Relaxed structures: Pt3SSe2Te3

One point defect at a time was put into Pt3SSe2Te3: Se vacancy (site 2 of 2); Se-on-Te antisite (site 1 of 3). The perfect cell has 27 atoms. Its lattice was held, and the atoms relaxed.

Pt3SSe2Te3 (Cm), relaxed in rVV10:
{"group": "Cm", "cell": {"a": 12.403, "b": 3.96, "c": 8.609, "beta": 93.71}, "sites": [["Pt", "2a", 0.1618, 0.5, 0.3381], ["Pt", "2a", 0.3326, 0, 0.6732], ["Pt", "2a", 0.4949, 0.5, 0.9996], ["S", "2a", 0.3647, 0, 0.9659], ["Se", "2a", 0.0221, 0, 0.3069], ["Se", "2a", 0.192, 0.5, 0.6463], ["Te", "2a", 0.1425, 0.5, 0.024], ["Te", "2a", 0.3095, 0, 0.3595], ["Te", "2a", 0.4799, 0.5, 0.6866]]}

A neutral Se vacancy (site 2 of 2) in Pt3SSe2Te3 (Cm), 27-atom cell, relaxed in r2SCAN+rVV10:
26
Lattice="6.0879 -5.8166 0.4544 -6.0879 -5.8166 -0.4544 1.235 0 -8.3628" pbc="T T T"
Pt 1.316 -7.746 -8.352
Pt 1.316 -3.887 -8.352
S 2.874 -5.817 -7.968
S 2.827 -9.687 -7.91
S 2.827 -1.946 -7.91
Te -4.922 -5.817 -6.176
Te 0.96 -7.57 -5.758
Te 0.96 -4.064 -5.758
Pt 2.801 -9.634 -5.491
Pt 2.897 -5.817 -5.493
Pt 2.801 -1.999 -5.491
Se 4.51 -7.799 -5.139
Se 4.51 -3.835 -5.139
Te -3.272 -7.714 -3.34
Te -3.272 -3.919 -3.34
Pt -1.519 -9.682 -3
Pt -1.519 -1.951 -3
Pt -1.553 -5.817 -2.873
Te 2.825 -5.817 -2.851
Se 0.086 -7.716 -2.573
Se 0.086 -3.917 -2.573
Se 6.235 -5.817 -2.155
Pt -6.005 -5.817 -0.456
Te -1.667 -9.698 -0.364
Te -1.667 -1.936 -0.364
Te -1.694 -5.817 -0.131

A neutral Se vacancy (site 2 of 2) in Pt3SSe2Te3 (Cm), 27-atom cell, relaxed in rVV10:
26
Lattice="6.1828 -5.9404 0.4841 -6.1828 -5.9404 -0.4841 1.2254 0 -8.5214" pbc="T T T"
Te -0.507 -5.94 -8.646
Pt 1.308 -7.912 -8.508
Pt 1.308 -3.969 -8.508
S 2.857 -9.889 -8.061
S 2.905 -5.94 -8.118
S 2.857 -1.992 -8.061
Te -5.011 -5.94 -6.31
Te 0.938 -7.726 -5.86
Te 0.938 -4.155 -5.86
Pt 2.839 -9.84 -5.598
Pt 2.92 -5.94 -5.592
Pt 2.839 -2.041 -5.598
Se 4.57 -7.96 -5.229
Se 4.57 -3.921 -5.229
Te -3.341 -7.873 -3.423
Te -3.341 -4.007 -3.423
Pt -1.561 -9.887 -3.059
Pt -1.561 -1.993 -3.059
Pt -1.584 -5.94 -2.939
Te 2.84 -5.94 -2.89
Se 0.084 -7.882 -2.625
Se 0.084 -3.999 -2.625
Se 6.325 -5.94 -2.179
Pt -6.093 -5.94 -0.485
Te -1.703 -9.907 -0.365
Te -1.703 -1.973 -0.365

A neutral Se-on-Te antisite (site 1 of 3) in Pt3SSe2Te3 (Cm), 27-atom cell, relaxed in r2SCAN+rVV10:
27
Lattice="6.0879 -5.8166 0.4544 -6.0879 -5.8166 -0.4544 1.235 0 -8.3628" pbc="T T T"
Pt -4.802 -5.817 -8.806
Pt 1.257 -7.757 -8.333
Pt 1.257 -3.877 -8.333
S 2.807 -9.692 -7.939
S 2.782 -5.817 -7.901
S 2.807 -1.941 -7.939
Te -5.003 -5.817 -6.173
Pt -3.226 -7.756 -5.927
Pt -3.226 -3.877 -5.927
Te 1.103 -7.744 -5.693
Te 1.103 -3.889 -5.693
Se -1.557 -5.817 -5.568
Pt 2.898 -5.817 -5.457
Se 4.564 -7.771 -5.155
Se 4.564 -3.862 -5.155
Te -3.307 -7.786 -3.292
Te -3.307 -3.847 -3.292
Pt -1.525 -9.721 -3.007
Pt -1.571 -5.817 -2.964
Pt -1.525 -1.912 -3.007
Se 2.956 -5.817 -2.938
Se 0.065 -7.767 -2.563
Se 0.065 -3.867 -2.563
Se 6.239 -5.817 -2.128
Te -1.713 -9.712 -0.364
Te -1.713 -1.921 -0.364
Te -1.731 -5.817 -0.323

A neutral Se-on-Te antisite (site 1 of 3) in Pt3SSe2Te3 (Cm), 27-atom cell, relaxed in rVV10:
27
Lattice="6.1828 -5.9404 0.4841 -6.1828 -5.9404 -0.4841 1.2254 0 -8.5214" pbc="T T T"
Pt -4.9 -5.94 -8.997
Pt 1.262 -7.922 -8.497
Pt 1.262 -3.958 -8.497
S 2.843 -9.899 -8.093
S 2.824 -5.94 -8.052
S 2.843 -1.982 -8.093
Te -5.1 -5.94 -6.311
Pt -3.291 -7.921 -6.057
Pt -3.291 -3.96 -6.057
Te 1.097 -7.911 -5.804
Te 1.097 -3.97 -5.804
Se -1.589 -5.94 -5.684
Pt 2.92 -5.94 -5.554
Se 4.618 -7.933 -5.234
Se 4.618 -3.948 -5.234
Te -3.387 -7.947 -3.365
Te -3.387 -3.934 -3.365
Pt -1.579 -9.928 -3.061
Pt -1.579 -1.953 -3.061
Pt -1.608 -5.94 -3.026
Se 2.956 -5.94 -2.976
Se 0.066 -7.935 -2.623
Se 0.066 -3.946 -2.623
Se 6.315 -5.94 -2.152
Te -1.746 -9.916 -0.361
Te -1.746 -1.965 -0.361
Te -1.754 -5.94 -0.331
